Relaxed structures: Ga4AlPAs4

Biaxial strain was applied to Ga4AlPAs4 in the (0001) plane. Positive strain is tensile. Indices refer to the conventional cell of the ordered crystal (R3m). The atoms and the rest of the lattice relaxed, so that the only stress is the imposed one.

Ga4AlPAs4 (R3m), -2% biaxial strain in the (0001) plane, relaxed in PBEsol (VASP):
{"group": "Cm", "cell": {"a": 6.746, "b": 3.894, "c": 16.54, "beta": 97.82}, "sites": [["Al", "2a", 0.0997, 0.5, 0.7993], ["As", "2a", 0.05, 0.5, 0.6494], ["As", "2a", 0.1493, 0, 0.4472], ["As", "2a", 0.3513, 0, 0.0547], ["As", "2a", 0.4508, 0.5, 0.8527], ["Ga", "2a", 0.0004, 0, 0.0019], ["Ga", "2a", 0.1989, 0, 0.596], ["Ga", "2a", 0.2983, 0.5, 0.3942], ["Ga", "2a", 0.4011, 0, 0.2042], ["P", "2a", 0.25, 0.5, 0.2506]]}

Ga4AlPAs4 (R3m), -1% biaxial strain in the (0001) plane, relaxed in PBEsol (VASP):
{"group": "Cm", "cell": {"a": 6.815, "b": 3.934, "c": 16.464, "beta": 97.94}, "sites": [["Al", "2a", 0.0999, 0.5, 0.7997], ["As", "2a", 0.0498, 0.5, 0.649], ["As", "2a", 0.1492, 0, 0.4468], ["As", "2a", 0.3512, 0, 0.0542], ["As", "2a", 0.4506, 0.5, 0.8521], ["Ga", "2a", 0.0005, 0, 0.0022], ["Ga", "2a", 0.199, 0, 0.5966], ["Ga", "2a", 0.2985, 0.5, 0.3947], ["Ga", "2a", 0.4013, 0, 0.2045], ["P", "2a", 0.2499, 0.5, 0.2502]]}

Ga4AlPAs4 (R3m), +1% biaxial strain in the (0001) plane, relaxed in PBEsol (VASP):
{"group": "R3m", "cell": {"a": 4.014, "c": 48.453}, "sites": [["Al", "3a", 0, 0, 0.6002], ["As", "3a", 0, 0, 0.1487], ["As", "3a", 0, 0, 0.3511], ["As", "3a", 0, 0, 0.5495], ["As", "3a", 0, 0, 0.9503], ["Ga", "3a", 0, 0, 0.001], ["Ga", "3a", 0, 0, 0.1992], ["Ga", "3a", 0, 0, 0.4017], ["Ga", "3a", 0, 0, 0.7986], ["P", "3a", 0, 0, 0.7499]]}

Ga4AlPAs4 (R3m), +2% biaxial strain in the (0001) plane, relaxed in PBEsol (VASP):
{"group": "Cm", "cell": {"a": 7.021, "b": 4.053, "c": 16.249, "beta": 98.28}, "sites": [["Al", "2a", 0.3997, 0, 0.199], ["As", "2a", 0.0499, 0, 0.1497], ["As", "2a", 0.1491, 0.5, 0.9473], ["As", "2a", 0.3513, 0.5, 0.5542], ["As", "2a", 0.4508, 0, 0.352], ["Ga", "2a", 0.0981, 0.5, 0.7946], ["Ga", "2a", 0.2012, 0, 0.6038], ["Ga", "2a", 0.3007, 0.5, 0.4019], ["Ga", "2a", 0.499, 0.5, 0.9968], ["P", "2a", 0.2501, 0, 0.7507]]}

Ga4AlPAs4 (R3m), +2% biaxial strain in the (0001) plane, other dimensions held, relaxed in PBEsol (VASP):
{"group": "Cm", "cell": {"a": 7.021, "b": 4.053, "c": 16.394, "beta": 98.21}, "sites": [["Al", "2a", 0.3997, 0, 0.1993], ["As", "2a", 0.0498, 0, 0.1494], ["As", "2a", 0.1491, 0.5, 0.947], ["As", "2a", 0.3513, 0.5, 0.554], ["As", "2a", 0.4505, 0, 0.3518], ["Ga", "2a", 0.0983, 0.5, 0.7948], ["Ga", "2a", 0.2014, 0, 0.6041], ["Ga", "2a", 0.3006, 0.5, 0.4022], ["Ga", "2a", 0.4991, 0.5, 0.9971], ["P", "2a", 0.2501, 0, 0.7504]]}
